Monoclinic V4CdO8 from first principles

The starting structure is that of CaNi4O8 (R-3m), with Ni replaced by V, and Ca replaced by Cd.

Method
VASP relaxed the atoms and the lattice in PBE+U, with PBE PAW potentials (O, V_pv, Cd), a 520 eV cutoff, Gaussian smearing of 0.05 eV, U = 3.25 eV on V d and 5×5×5 k-points along the computed cell's own vectors. r2SCAN was run once at that geometry, with no U, from the same starting spins. The spins are collinear and spin–orbit coupling is left out, so no moment has an orbital part. An atom's moment is the part within a sphere round it, so the atoms' moments needn't add up to the cell's. In a test, such moments on V to Ni lay typically 0.2 to 0.4 μB from measured ordered moments. In a test, a search of spin orders like the one below ended with antiparallel spins for three in four known antiferromagnets, and with parallel ones for seven in eight ferromagnets.

Computing times, on virtual CPUs of a shared Intel Xeon server
Method | k-points | Work | Runs | Total CPU time
PBE+U (VASP) | 5×5×5 | 1 cell of 13 atoms, relaxed | 13 | 15 h
r2SCAN (VASP) | 5×5×5 | 1 cell of 13 atoms, fixed geometry | 1 | 68 min
A total includes any relaxation, mostly from another method's geometry, and further runs for band edges, spin states, other properties or references, whose cells and meshes can differ.

A machine-learned potential finds that the relaxed structure, once disturbed, distorts and gains about 9 meV per atom or more. The PBE+U formation energy is against the pure elements, each relaxed by the same method but with no U on V. It includes the fitted corrections of Wang et al. (2021) that the Materials Project uses: −0.687 eV for each O and −1.700 eV for each V. In a test on known compounds, such values lay typically 0.05 eV per atom from measured enthalpies, and over 0.18 in one case of ten. It doesn't show whether the crystal is stable against other compounds.

Structure
The crystal is monoclinic (C2/m). Its 13-atom cell in JSON:
{"lattice_angstrom": [[2.9758, 1.7016, 5.5169], [-3.055, 1.7638, 5.5402], [0.0143, -3.4279, 5.5169]], "species": ["O", "O", "O", "O", "O", "O", "O", "O", "V", "V", "V", "V", "Cd"], "fractional": [[0.264, 0.2966, 0.264], [0.736, 0.7034, 0.736], [0.7588, 0.2857, 0.7588], [0.2271, 0.2378, 0.7222], [0.2412, 0.7143, 0.2412], [0.7222, 0.2378, 0.2271], [0.2778, 0.7622, 0.7729], [0.7729, 0.7622, 0.2778], [0.0, 0.0, 0.0], [0.5, 0.0, 0.5], [0.0, 0.5, 0.5], [0.5, 0.5, 0.0], [0.5, 0.5, 0.5]]}

Spin moments in μB, in the same order of atoms:
PBE+U: 0.05 0.05 0.00 0.00 0.00 0.00 0.00 0.00 1.87 1.85 −0.96 −0.96 −0.02
r2SCAN: 0.07 0.07 0.00 −0.01 0.00 −0.01 −0.01 −0.01 1.79 1.72 −0.92 −0.92 −0.01

Results
Net spin moment of the 13-atom cell: PBE+U gives 2.00 μB, r2SCAN gives 1.91 μB
Formation energy: PBE+U gives −2.271 eV/atom
Volume: PBE+U gives 13.22 Å³ per atom

In PBE+U the state given has antiparallel spins that don't cancel, and a gap at the computed k-points. Its spins started with sizes of 3 μB on V. The crystal was first relaxed from a start with parallel spins, and two other patterns of signs were then tried at that geometry. The lower lay 42 meV per atom of V below the first state, so it was relaxed in its turn and is the one given. The first had parallel spins, with a net moment of 6.00 μB for this cell. An order that wasn't tried may lie lower. The relaxation kept the symmetry of the atoms and their starting spins. Any distortions of under 0.02 Å were then averaged out. The crystal started in the space group R-3m and ended in C2/m. That change may belong to this one state at 0 K, and need not be seen in a sample.